Relaxed structures: In3GaP4

Hydrostatic pressure was applied to In3GaP4. The atoms and the lattice relaxed at each pressure.

In3GaP4 (Pmmm), at 1.5 GPa, relaxed in PBEsol (VASP):
{"group": "Pmmm", "cell": {"a": 3.765, "b": 3.787, "c": 10.899}, "sites": [["Ga", "1a", 0, 0, 0], ["In", "1c", 0, 0, 0.5], ["In", "2r", 0, 0.5, 0.2708], ["P", "1f", 0.5, 0.5, 0], ["P", "1h", 0.5, 0.5, 0.5], ["P", "2s", 0.5, 0, 0.1615]]}

In3GaP4 (Pmmm), at 3 GPa, relaxed in PBEsol (VASP):
{"group": "Pmmm", "cell": {"a": 3.745, "b": 3.768, "c": 10.761}, "sites": [["Ga", "1a", 0, 0, 0], ["In", "1c", 0, 0, 0.5], ["In", "2r", 0, 0.5, 0.2708], ["P", "1f", 0.5, 0.5, 0], ["P", "1h", 0.5, 0.5, 0.5], ["P", "2s", 0.5, 0, 0.1642]]}

In3GaP4 (Pmmm), at 4.5 GPa, relaxed in PBEsol (VASP):
{"group": "Pmmm", "cell": {"a": 3.726, "b": 3.751, "c": 10.648}, "sites": [["Ga", "1a", 0, 0, 0], ["In", "1c", 0, 0, 0.5], ["In", "2r", 0, 0.5, 0.2707], ["P", "1f", 0.5, 0.5, 0], ["P", "1h", 0.5, 0.5, 0.5], ["P", "2s", 0.5, 0, 0.1665]]}
